PbB2CGe (Ima2)

The starting structure is that of CaB2C2 (I4/mcm), with Ca replaced by Pb and half of the C replaced by Ge in one ordered arrangement.

PBEsol: plane-wave DFT (VASP), gave the structure
MACE-MPA-0: machine-learned potential, relaxed for itself

Computing times, on virtual CPUs of a shared server
Method | k-points | One run
PBEsol (VASP) | 7×7×7 | not given
r2SCAN (GPAW) | 7×7×7 | 13 min on 8 CPUs
MACE-MPA-0 | n/a | under 1 s on 1 CPU
One run is the wall time to compute the 10-atom cell from scratch, at fixed geometry with those k-points, plus any analysis of its bands, orbitals and charges, which differs between methods.

A machine-learned potential finds that this structure, once disturbed, distorts and gains at least 141 meV per atom. The density of states is a broadened average over interpolated bands, and can be 20% or more from the value at the Fermi level itself. The formation energy's elemental references include diamond-cubic C.

The crystal is orthorhombic (Ima2). Its primitive cell in POSCAR format:
PbB2CGe
1.0
-4.356 3.2262 2.7953
4.356 -3.2262 2.7953
4.356 3.2262 -2.7953
B C Ge Pb
4 2 2 2
Direct
0.4048 0.3315 0.5733
0.7583 0.8315 0.4267
0.8808 0.1878 0.1931
0.9947 0.6878 0.8069
0.6907 0.6167 0.574
0.0426 0.1167 0.426
0.7644 0.3463 0.9181
0.4282 0.8463 0.0819
0.2677 0.7677 0.5
0.2677 0.2677 0

Formation energy (eV/atom): PBEsol gives 0.652, MACE-MPA-0 gives 0.480
Volume per atom (Å³): PBEsol gives 15.71, MACE-MPA-0 gives 15.93
Density of states at E_F (states/eV per atom): PBEsol gives 0.19

It has no band gap in PBEsol.

At 0 K, MACE-MPA-0 finds it unstable, with imaginary vibration at the zone centre (down to 49i cm⁻¹). In PBEsol it is unstable against its elements.